Relaxed structures: Ti2AlC

The crystal structure of Ti2AlC was changed from P63/mmc to R3m or R-3m. The composition was held, and the atoms and the lattice relaxed within each structure's symmetry.

Ti2AlC (P63/mmc), relaxed in TM (VASP):
{"group": "P6_3/mmc", "cell": {"a": 3.047, "c": 13.656}, "sites": [["Al", "2c", "1/3", "2/3", 0.25], ["C", "2a", 0, 0, 0], ["Ti", "4f", "1/3", "2/3", 0.5845]]}

Ti2AlC (R3m), relaxed in MS2 (VASP):
{"group": "R3m", "cell": {"a": 3.053, "c": 20.559}, "sites": [["Al", "3a", 0, 0, 0.5553], ["C", "3a", 0, 0, 0.3878], ["Ti", "3a", 0, 0, 0.778], ["Ti", "3a", 0, 0, 0.9994]]}

Ti2AlC (R3m), relaxed in rev-vdW-DF2 (CP2K):
{"group": "R3m", "cell": {"a": 3.056, "c": 20.642}, "sites": [["Al", "3a", 0, 0, 0.4447], ["C", "3a", 0, 0, 0.6121], ["Ti", "3a", 0, 0, 0.0002], ["Ti", "3a", 0, 0, 0.2225]]}

Ti2AlC (R-3m), relaxed in LDA (GPAW):
{"group": "R-3m", "cell": {"a": 3.016, "c": 20.342}, "sites": [["Al", "3a", 0, 0, 0], ["C", "3b", 0, 0, 0.5], ["Ti", "6c", 0, 0, 0.2223]]}

Ti2AlC (R-3m), relaxed in TM (VASP):
{"group": "R-3m", "cell": {"a": 3.048, "c": 20.569}, "sites": [["Al", "3a", 0, 0, 0], ["C", "3b", 0, 0, 0.5], ["Ti", "6c", 0, 0, 0.2227]]}

Ti2AlC (R-3m), relaxed in MS2 (VASP):
{"group": "R-3m", "cell": {"a": 3.059, "c": 20.55}, "sites": [["Al", "3a", 0, 0, 0], ["C", "3b", 0, 0, 0.5], ["Ti", "6c", 0, 0, 0.2227]]}

Ti2AlC (R-3m), relaxed in rev-vdW-DF2 (CP2K):
{"group": "R-3m", "cell": {"a": 3.063, "c": 20.621}, "sites": [["Al", "3a", 0, 0, 0], ["C", "3b", 0, 0, 0.5], ["Ti", "6c", 0, 0, 0.2223]]}
